Crystal record: LiCd2P2 (I4/mmm)

LiCd2P2 was derived from LiCu2P2 (I4/mmm) by replacing Cu by Cd.

How was it computed?
r2SCAN: meta-GGA DFT (our DFT code), gave the structure
PBEsol: plane-wave DFT (our DFT code), relaxed for itself

Computing times, on virtual CPUs of a shared Intel Xeon (Granite Rapids) server
Method | k-points | One run
r2SCAN (our DFT code) | 10×10×10 | 2.1 min on 1 CPU
r2SCAN (VASP) | 10×10×10 | not given
PBEsol (our DFT code) | 10×10×10 | 45 s on 1 CPU
r2SCAN+rVV10 (our DFT code) | 10×10×10 | 73 s on 1 CPU
One run is the wall time to compute the 5-atom cell from scratch, at fixed geometry with those k-points, plus any analysis of its bands, orbitals and charges, which differs between methods.

A machine-learned potential finds that this structure, once disturbed, distorts and gains at least 150 meV per atom. The formation energy's elemental references include orthorhombic P. The plasma energy is the unscreened one, from the bands' slopes on the Fermi surface, which was sampled on a fine grid of its own, and not on the k-mesh. It is not the plasmon's energy, which is shifted by transitions between bands. Among metals that have been measured, Drude fits to optical data mostly come within 10% of such values for simple and noble metals. They are up to about 40% lower for transition metals and their compounds, and lower still for strongly correlated ones. The mean over directions is a root mean square, and can be far from the value in any one direction: here the values in the basal plane and along c differ by a factor of up to 3.0. The product ρλ of resistivity and mean free path follows from the Fermi surface alone, which was sampled on a fine grid of its own, and not on the k-mesh. It assumes one mean free path λ for all electrons, and gives neither ρ nor λ by itself. The smaller it is, the less resistivity a thin film's or wire's surfaces add. As a guide to real films it is rough: among metals that have been measured, fits to resistivity against thickness match it for some, and are larger for most, at times tenfold. The mean over directions is a harmonic one, and can be far from the value in any one direction: here the values in the basal plane and along c differ by a factor of up to 8.8.

Where are the atoms?
data_LiCd2P2
_symmetry_space_group_name_H-M 'I4/mmm'
_symmetry_Int_Tables_number 139
_cell_length_a 4.274
_cell_length_b 4.274
_cell_length_c 11.52
_cell_angle_alpha 90
_cell_angle_beta 90
_cell_angle_gamma 90
loop_
_atom_site_label
_atom_site_fract_x
_atom_site_fract_y
_atom_site_fract_z
Li1 0 0 0
P1 0 0 0.3951
Cd1 0 0.5 0.25

What does the calculation predict?
Formation energy (eV/atom): r2SCAN gives −0.053, PBEsol gives −0.021
Volume per atom (Å³): r2SCAN gives 21.04, PBEsol gives 20.35
Drude plasma energy (mean over directions), in eV: r2SCAN gives 4.34, PBEsol gives 4.57
Resistivity times mean free path, ρλ (mean over directions), in 10⁻¹⁶ Ω m²: r2SCAN gives 18.0, PBEsol gives 16.8

It has no band gap in r2SCAN.

What is known of its stability?
At 0 K, PBEsol finds it unstable against strain.